Co2Ga3 (P-4c2)

Co2Ga3 was modelled from Co2Sn3 (P-4c2; itself made from Ru2Sn3 by substitution) by replacing Sn by Ga.

The geometry is from PBEsol (VASP, 450 eV cutoff) under symmetry constraints. Values from the machine-learned potential SevenNet-0 follow a separate relaxation.

Computing times, on virtual CPUs of a shared Intel Xeon server
Method | k-points | One run
PBEsol (VASP) | 5×5×3 | 3.1 min on 2 CPUs
SevenNet-0 | n/a | under 1 s on 1 CPU
One run is the wall time to compute the 20-atom cell from scratch, at fixed geometry with those k-points, plus any analysis of its bands, orbitals and charges, which differs between methods.

A machine-learned potential finds that this structure, once disturbed, distorts and gains at least 77 meV per atom. The properties listed below are for a state with no moment on Co. The density of states is a broadened average over interpolated bands, and can be 20% or more from the value at the Fermi level itself.

The crystal is tetragonal, P-4c2 (No. 116), with a = 5.630 Å, c = 8.342 Å. Its sites are Co 4i (1/2, 0, 0.140), 2c (0, 0, 0), 2b (1/2, 1/2, 1/4); Ga 8j (0.218, 0.339, 0.082), 4f (0.177, 0.177, 3/4).

At 0 K, SevenNet-0 finds it unstable, with imaginary vibration at the zone centre (down to 42i cm⁻¹).

Formation energy (eV/atom): PBEsol gives −0.180, SevenNet-0 gives −0.189
Volume per atom (Å³): PBEsol gives 13.22, SevenNet-0 gives 13.99
Density of states within 0.4 eV of E_F (states/eV per atom): PBEsol gives 0.73

It has no band gap in PBEsol, and the states at the Fermi level are mainly Co d.